Relaxed structures: Pt3TeSe5

In Pt3TeSe5, every Pt atom was replaced by Pd or Sn. Each began in the structure of Pt3TeSe5, and the atoms and the lattice relaxed within its symmetry.

Pt3TeSe5 (R3), relaxed in r2SCAN+D3(BJ) (VASP):
{"group": "R3", "cell": {"a": 6.56, "c": 15.563}, "sites": [["Pt", "9b", 0.0006, 0.662, 0.9991], ["Se", "3a", 0, 0, 0.4151], ["Se", "3a", 0, 0, 0.7471], ["Se", "9b", 0.0071, 0.339, 0.5833], ["Te", "3a", 0, 0, 0.0906]]}

Pt3TeSe5 (R3), relaxed in rev-vdW-DF2 (VASP):
{"group": "R3", "cell": {"a": 6.64, "c": 15.124}, "sites": [["Pt", "9b", 0.0009, 0.6619, 0.999], ["Se", "3a", 0, 0, 0.4178], ["Se", "3a", 0, 0, 0.7498], ["Se", "9b", 0.007, 0.3386, 0.5808], ["Te", "3a", 0, 0, 0.0929]]}

Pt3TeSe5 (R3), relaxed in LDA (SIESTA):
{"group": "R3", "cell": {"a": 6.549, "c": 14.806}, "sites": [["Pt", "9b", 0.0016, 0.6611, 0.9987], ["Se", "3a", 0, 0, 0.4203], ["Se", "3a", 0, 0, 0.752], ["Se", "9b", 0.0081, 0.3389, 0.5788], ["Te", "3a", 0, 0, 0.0952]]}

Pd3TeSe5 (R3), relaxed in rev-vdW-DF2 (VASP):
{"group": "R3", "cell": {"a": 6.633, "c": 14.682}, "sites": [["Pd", "9b", 0.0016, 0.6607, 0.9989], ["Se", "3a", 0, 0, 0.4221], ["Se", "3a", 0, 0, 0.7537], ["Se", "9b", 0.0073, 0.339, 0.5775], ["Te", "3a", 0, 0, 0.0952]]}

Pd3TeSe5 (R3), relaxed in LDA (SIESTA):
{"group": "R3", "cell": {"a": 6.539, "c": 14.444}, "sites": [["Pd", "9b", 0.0022, 0.6598, 0.9987], ["Se", "3a", 0, 0, 0.4242], ["Se", "3a", 0, 0, 0.7553], ["Se", "9b", 0.0087, 0.3394, 0.576], ["Te", "3a", 0, 0, 0.0964]]}

Sn3TeSe5 (R3), relaxed in LDA (SIESTA) (doubtful: it relaxed to a cell whose proportions differ from the given one's by over 8%):
{"group": "R3", "cell": {"a": 6.823, "c": 16.872}, "sites": [["Se", "3a", 0, 0, 0.4259], ["Se", "3a", 0, 0, 0.7593], ["Se", "9b", 0.0051, 0.3354, 0.5713], ["Sn", "9b", 0.0012, 0.658, 0.9988], ["Te", "3a", 0, 0, 0.1044]]}

Pd3TeSe5 (R3), held on the lattice of Pt3TeSe5, relaxed in r2SCAN+D3(BJ) (VASP):
{"group": "R3", "cell": {"a": 6.56, "c": 15.561}, "sites": [["Pd", "9b", 0.001, 0.6612, 0.9989], ["Se", "3a", 0, 0, 0.4167], ["Se", "3a", 0, 0, 0.7486], ["Se", "9b", 0.0065, 0.3394, 0.582], ["Te", "3a", 0, 0, 0.092]]}

Pd3TeSe5 (R3), held on the lattice of Pt3TeSe5, relaxed in rev-vdW-DF2 (VASP):
{"group": "R3", "cell": {"a": 6.64, "c": 15.124}, "sites": [["Pd", "9b", 0.0013, 0.6609, 0.9989], ["Se", "3a", 0, 0, 0.4196], ["Se", "3a", 0, 0, 0.7515], ["Se", "9b", 0.0067, 0.339, 0.5795], ["Te", "3a", 0, 0, 0.0938]]}

Pd3TeSe5 (R3), held on the lattice of Pt3TeSe5, relaxed in LDA (SIESTA):
{"group": "R3", "cell": {"a": 6.549, "c": 14.803}, "sites": [["Pd", "9b", 0.0019, 0.6602, 0.9987], ["Se", "3a", 0, 0, 0.4221], ["Se", "3a", 0, 0, 0.7536], ["Se", "9b", 0.0081, 0.3394, 0.5776], ["Te", "3a", 0, 0, 0.0956]]}
